Au5InAl4 (P4/mmm)

This crystal was derived from Rh5InAl4 (P4/mmm) by replacing Rh by Au.

Structure relaxed by r2SCAN in our DFT code. Relaxed separately: PBEsol (our DFT code) and TM (VASP).

Computing times, on virtual CPUs of a shared AMD EPYC server
Method | k-points | One run
r2SCAN (our DFT code) | 11×11×2 | 46 s on 1 CPU
r2SCAN (VASP) | 11×11×2 | not given
PBEsol (our DFT code) | 11×11×2 | 37 s on 1 CPU
TM (VASP) | 11×11×2 | not given
r2SCAN+SOC (our DFT code) | 11×11×2 | 53 s on 2 CPUs
HSE06 (our DFT code) | 10×10×2 | 40 s on 6 CPUs
One run is the wall time to compute the 10-atom cell from scratch, at fixed geometry with those k-points, plus any analysis of its bands, orbitals and charges, which differs between methods.

A machine-learned potential finds that this structure, once disturbed, distorts and gains at least 90 meV per atom. TM is Tao and Mo's meta-GGA, which comes from an expansion of the density matrix. The density of states is a broadened average over interpolated bands, and can be 20% or more from the value at the Fermi level itself.

Property | Method and value
Formation energy (eV/atom) | r2SCAN gives −0.219, PBEsol gives −0.261
Volume per atom (Å³) | r2SCAN gives 17.24, PBEsol gives 16.96, TM gives 16.78
Density of states at E_F (states/eV per atom) | r2SCAN gives 0.30, PBEsol gives 0.34, TM gives 0.34
Highest phonon at Γ (cm⁻¹) | PBEsol gives 278

It has no band gap in r2SCAN. It has none in HSE06 either. The machine-learned potential MACE-MPA-0 has no result, as it relaxes the crystal to another structure.

At 0 K, PBEsol finds a vibration that is very soft or unstable.

The crystal is tetragonal (P4/mmm). Its primitive cell in extended XYZ format, in Å:
10
Lattice="3.1005 0 0 0 3.1005 0 0 0 17.936" pbc="T T T"
Al 1.55 1.55 1.663
Al 1.55 1.55 16.273
Al 1.55 1.55 5.05
Al 1.55 1.55 12.886
Au 0 0 0
Au 0 0 3.32
Au 0 0 14.616
Au 0 0 6.58
Au 0 0 11.356
In 1.55 1.55 8.968